Pt2NiPdGe4 (Pm)

This crystal was modelled from PtNiGe2 (Pmn21; itself made from NiGe by substitution) by making a 1 + 1 superlattice of Ni and Pd (100) planes (on the ordered crystal's own axes).

Structure relaxed by PBE in the program GPAW. Relaxed separately: the machine-learned potential SevenNet-l3i5 and LDA (VASP).

Computing times, on virtual CPUs of a shared server
Method | k-points | One run
PBE (GPAW) | 9×6×6 | 2.6 min on 8 CPUs
LDA (VASP) | 9×6×6 | not given
r2SCAN+rVV10 (VASP) | 9×6×6 | not given
SevenNet-l3i5 | n/a | under 1 s on 1 CPU
One run is the wall time to compute the 8-atom cell from scratch, at fixed geometry with those k-points, plus any analysis of its bands, orbitals and charges, which differs between methods.

The density of states is a broadened average over interpolated bands, and can be 20% or more from the value at the Fermi level itself. The properties listed below are for a state with no moment on Ni.

Formation energy (eV/atom): PBE gives −0.429, SevenNet-l3i5 gives −0.447, LDA gives −0.485
Volume per atom (Å³): PBE gives 16.04, SevenNet-l3i5 gives 16.03, LDA gives 15.17
Bulk modulus (GPa): SevenNet-l3i5 gives 130
Density of states within 0.4 eV of E_F (states/eV per atom): PBE gives 0.32, LDA gives 0.30

It has no band gap in PBE.

At 0 K, SevenNet-l3i5 finds no imaginary vibration in a supercell of 64 atoms.

The crystal is monoclinic (Pm). Its primitive cell in JSON:
{"lattice_angstrom": [[0.0, 0.0, 3.6547], [5.7054, -0.009, 0.0], [-0.0098, 6.1531, 0.0]], "species": ["Pd", "Ni", "Ge", "Ge", "Ge", "Ge", "Pt", "Pt"], "fractional": [[0.0, 0.7508, 0.3096], [0.5, 0.2528, 0.805], [0.5, 0.9448, 0.0772], [0.0, 0.5505, 0.9048], [0.5, 0.4267, 0.4242], [0.0, 0.0724, 0.5979], [0.5, 0.7541, 0.695], [0.0, 0.2479, 0.1863]]}